Relaxed structures: CdZnSn2Sb4

In CdZnSn2Sb4, every Sn atom was replaced by Ge or Pb. Each began in the structure of CdZnSn2Sb4, and the atoms and the lattice relaxed within its symmetry.

CdZnSn2Sb4 (I-4), relaxed in HISS (our DFT code):
{"group": "I-4", "cell": {"a": 6.4, "c": 12.751}, "sites": [["Cd", "2a", 0, 0, 0], ["Sb", "8g", 0.2397, 0.26, 0.8709], ["Sn", "2b", 0, 0, 0.5], ["Sn", "2c", 0, 0.5, 0.25], ["Zn", "2d", 0, 0.5, 0.75]]}

CdZnGe2Sb4 (I-4), relaxed in HISS (our DFT code):
{"group": "I-4", "cell": {"a": 6.223, "c": 12.186}, "sites": [["Cd", "2a", 0, 0, 0], ["Ge", "2b", 0, 0, 0.5], ["Ge", "2c", 0, 0.5, 0.25], ["Sb", "8g", 0.239, 0.2405, 0.3711], ["Zn", "2d", 0, 0.5, 0.75]]}

CdZnPb2Sb4 (I-4), relaxed in PBEsol (our DFT code):
{"group": "I-4", "cell": {"a": 6.458, "c": 13.064}, "sites": [["Cd", "2a", 0, 0, 0], ["Pb", "2b", 0, 0, 0.5], ["Pb", "2c", 0, 0.5, 0.25], ["Sb", "8g", 0.2223, 0.2615, 0.8706], ["Zn", "2d", 0, 0.5, 0.75]]}

CdZnPb2Sb4 (I-4), relaxed in HSE06 (our DFT code):
{"group": "I-4", "cell": {"a": 6.51, "c": 13.121}, "sites": [["Cd", "2a", 0, 0, 0], ["Pb", "2b", 0, 0, 0.5], ["Pb", "2c", 0, 0.5, 0.25], ["Sb", "8g", 0.2285, 0.2605, 0.8709], ["Zn", "2d", 0, 0.5, 0.75]]}

CdZnPb2Sb4 (I-4), relaxed in HISS (our DFT code):
{"group": "I-4", "cell": {"a": 6.469, "c": 13.013}, "sites": [["Cd", "2a", 0, 0, 0], ["Pb", "2b", 0, 0, 0.5], ["Pb", "2c", 0, 0.5, 0.25], ["Sb", "8g", 0.2297, 0.2605, 0.8709], ["Zn", "2d", 0, 0.5, 0.75]]}

CdZnPb2Sb4 (I-4), relaxed in LDA (CP2K):
{"group": "I-4", "cell": {"a": 6.377, "c": 12.836}, "sites": [["Cd", "2a", 0, 0, 0], ["Pb", "2b", 0, 0, 0.5], ["Pb", "2c", 0, 0.5, 0.25], ["Sb", "8g", 0.227, 0.2616, 0.8707], ["Zn", "2d", 0, 0.5, 0.75]]}

CdZnGe2Sb4 (I-4), held on the lattice of CdZnSn2Sb4, relaxed in r2SCAN (our DFT code):
{"group": "I-4", "cell": {"a": 6.431, "c": 12.856}, "sites": [["Cd", "2a", 0, 0, 0], ["Ge", "2b", 0, 0, 0.5], ["Ge", "2c", 0, 0.5, 0.25], ["Sb", "8g", 0.2403, 0.7596, 0.6288], ["Zn", "2d", 0, 0.5, 0.75]]}

CdZnGe2Sb4 (I-4), held on the lattice of CdZnSn2Sb4, relaxed in PBEsol (our DFT code):
{"group": "I-4", "cell": {"a": 6.386, "c": 12.788}, "sites": [["Cd", "2a", 0, 0, 0], ["Ge", "2b", 0, 0, 0.5], ["Ge", "2c", 0, 0.5, 0.25], ["Sb", "8g", 0.2403, 0.7572, 0.6287], ["Zn", "2d", 0, 0.5, 0.75]]}

CdZnGe2Sb4 (I-4), held on the lattice of CdZnSn2Sb4, relaxed in HSE06 (our DFT code):
{"group": "I-4", "cell": {"a": 6.438, "c": 12.843}, "sites": [["Cd", "2a", 0, 0, 0], ["Ge", "2b", 0, 0, 0.5], ["Ge", "2c", 0, 0.5, 0.25], ["Sb", "8g", 0.2378, 0.2414, 0.3716], ["Zn", "2d", 0, 0.5, 0.75]]}

CdZnGe2Sb4 (I-4), held on the lattice of CdZnSn2Sb4, relaxed in HISS (our DFT code):
{"group": "I-4", "cell": {"a": 6.398, "c": 12.755}, "sites": [["Cd", "2a", 0, 0, 0], ["Ge", "2b", 0, 0, 0.5], ["Ge", "2c", 0, 0.5, 0.25], ["Sb", "8g", 0.2371, 0.2414, 0.3716], ["Zn", "2d", 0, 0.5, 0.75]]}

CdZnGe2Sb4 (I-4), held on the lattice of CdZnSn2Sb4, relaxed in LDA (CP2K):
{"group": "I-4", "cell": {"a": 6.326, "c": 12.636}, "sites": [["Cd", "2a", 0, 0, 0], ["Ge", "2b", 0, 0, 0.5], ["Ge", "2c", 0, 0.5, 0.25], ["Sb", "8g", 0.24, 0.7567, 0.6288], ["Zn", "2d", 0, 0.5, 0.75]]}
